Relaxed structures: YInAlN3

Hydrostatic pressure was applied to YInAlN3. The atoms and the lattice relaxed at each pressure.

YInAlN3 (Imm2), at 4 GPa, relaxed in r2SCAN (VASP):
{"group": "Imm2", "cell": {"a": 3.17, "b": 4.653, "c": 9.544}, "sites": [["Al", "2a", 0, 0, 0.3335], ["In", "2a", 0, 0, 0.9982], ["N", "2b", 0, 0.5, 0.3377], ["N", "2b", 0, 0.5, 0.6882], ["N", "2b", 0, 0.5, 0.9771], ["Y", "2a", 0, 0, 0.6653]]}

YInAlN3 (Imm2), at 4 GPa, relaxed in PBEsol (GPAW):
{"group": "Imm2", "cell": {"a": 3.167, "b": 4.622, "c": 9.485}, "sites": [["Al", "2a", 0, 0, 0.3332], ["In", "2a", 0, 0, 0.9984], ["N", "2b", 0, 0.5, 0.3371], ["N", "2b", 0, 0.5, 0.6881], ["N", "2b", 0, 0.5, 0.9784], ["Y", "2a", 0, 0, 0.6647]]}

YInAlN3 (Imm2), at 8 GPa, relaxed in r2SCAN (VASP):
{"group": "Imm2", "cell": {"a": 3.153, "b": 4.618, "c": 9.492}, "sites": [["Al", "2a", 0, 0, 0.3334], ["In", "2a", 0, 0, 0.9986], ["N", "2b", 0, 0.5, 0.3378], ["N", "2b", 0, 0.5, 0.6884], ["N", "2b", 0, 0.5, 0.9769], ["Y", "2a", 0, 0, 0.665]]}

YInAlN3 (Imm2), at 8 GPa, relaxed in PBEsol (GPAW):
{"group": "Imm2", "cell": {"a": 3.149, "b": 4.587, "c": 9.432}, "sites": [["Al", "2a", 0, 0, 0.3331], ["In", "2a", 0, 0, 0.9988], ["N", "2b", 0, 0.5, 0.3371], ["N", "2b", 0, 0.5, 0.6882], ["N", "2b", 0, 0.5, 0.9782], ["Y", "2a", 0, 0, 0.6645]]}

YInAlN3 (Imm2), at 16 GPa, relaxed in r2SCAN (VASP):
{"group": "Imm2", "cell": {"a": 3.12, "b": 4.556, "c": 9.399}, "sites": [["Al", "2a", 0, 0, 0.3333], ["In", "2a", 0, 0, 0.9993], ["N", "2b", 0, 0.5, 0.3378], ["N", "2b", 0, 0.5, 0.6886], ["N", "2b", 0, 0.5, 0.9766], ["Y", "2a", 0, 0, 0.6645]]}

YInAlN3 (Imm2), at 16 GPa, relaxed in PBEsol (GPAW):
{"group": "Imm2", "cell": {"a": 3.117, "b": 4.526, "c": 9.337}, "sites": [["Al", "2a", 0, 0, 0.333], ["In", "2a", 0, 0, 0.9995], ["N", "2b", 0, 0.5, 0.3372], ["N", "2b", 0, 0.5, 0.6886], ["N", "2b", 0, 0.5, 0.9779], ["Y", "2a", 0, 0, 0.6639]]}
